Relaxed structures: In3GaSe4

In In3GaSe4, every Se atom was replaced by S or Te. Each began in the structure of In3GaSe4, and the atoms and the lattice relaxed within its symmetry.

In3GaSe4 (P3m1), relaxed in PBE+D3(BJ) (VASP):
{"group": "P3m1", "cell": {"a": 3.967, "c": 16.445}, "sites": [["Ga", "1a", 0, 0, 0.5847], ["In", "1a", 0, 0, 0.425], ["In", "1b", "1/3", "2/3", 0.0834], ["In", "1b", "1/3", "2/3", 0.9138], ["Se", "1b", "1/3", "2/3", 0.3447], ["Se", "1b", "1/3", "2/3", 0.6514], ["Se", "1c", "2/3", "1/3", 0.1639], ["Se", "1c", "2/3", "1/3", 0.8331]]}

In3GaSe4 (P3m1), relaxed in PBEsol+D3 (SIESTA):
{"group": "P3m1", "cell": {"a": 3.954, "c": 16.124}, "sites": [["Ga", "1a", 0, 0, 0.5855], ["In", "1a", 0, 0, 0.4245], ["In", "1b", "1/3", "2/3", 0.084], ["In", "1b", "1/3", "2/3", 0.913], ["Se", "1b", "1/3", "2/3", 0.3426], ["Se", "1b", "1/3", "2/3", 0.6535], ["Se", "1c", "2/3", "1/3", 0.1662], ["Se", "1c", "2/3", "1/3", 0.8306]]}

In3GaS4 (P3m1), relaxed in PBE+D3(BJ) (VASP):
{"group": "P3m1", "cell": {"a": 3.802, "c": 15.924}, "sites": [["Ga", "1a", 0, 0, 0.5877], ["In", "1a", 0, 0, 0.4226], ["In", "1b", "1/3", "2/3", 0.0862], ["In", "1b", "1/3", "2/3", 0.911], ["S", "1b", "1/3", "2/3", 0.3455], ["S", "1b", "1/3", "2/3", 0.6501], ["S", "1c", "2/3", "1/3", 0.1633], ["S", "1c", "2/3", "1/3", 0.8336]]}

In3GaTe4 (P3m1), relaxed in PBE+D3(BJ) (VASP):
{"group": "P3m1", "cell": {"a": 4.261, "c": 17.158}, "sites": [["Ga", "1a", 0, 0, 0.5814], ["In", "1a", 0, 0, 0.4286], ["In", "1b", "1/3", "2/3", 0.0795], ["In", "1b", "1/3", "2/3", 0.9172], ["Te", "1b", "1/3", "2/3", 0.3455], ["Te", "1b", "1/3", "2/3", 0.6513], ["Te", "1c", "2/3", "1/3", 0.1631], ["Te", "1c", "2/3", "1/3", 0.8335]]}

In3GaTe4 (P3m1), relaxed in PBEsol+D3 (SIESTA):
{"group": "P3m1", "cell": {"a": 4.253, "c": 16.874}, "sites": [["Ga", "1a", 0, 0, 0.5819], ["In", "1a", 0, 0, 0.4283], ["In", "1b", "1/3", "2/3", 0.0797], ["In", "1b", "1/3", "2/3", 0.9168], ["Te", "1b", "1/3", "2/3", 0.3446], ["Te", "1b", "1/3", "2/3", 0.6523], ["Te", "1c", "2/3", "1/3", 0.1639], ["Te", "1c", "2/3", "1/3", 0.8325]]}

In3GaS4 (P3m1), held on the lattice of In3GaSe4, relaxed in PBE+D3(BJ) (VASP):
{"group": "P3m1", "cell": {"a": 3.967, "c": 16.445}, "sites": [["Ga", "1a", 0, 0, 0.5845], ["In", "1a", 0, 0, 0.4231], ["In", "1b", "1/3", "2/3", 0.0852], ["In", "1b", "1/3", "2/3", 0.9136], ["S", "1b", "1/3", "2/3", 0.3537], ["S", "1b", "1/3", "2/3", 0.6411], ["S", "1c", "2/3", "1/3", 0.1549], ["S", "1c", "2/3", "1/3", 0.8439]]}
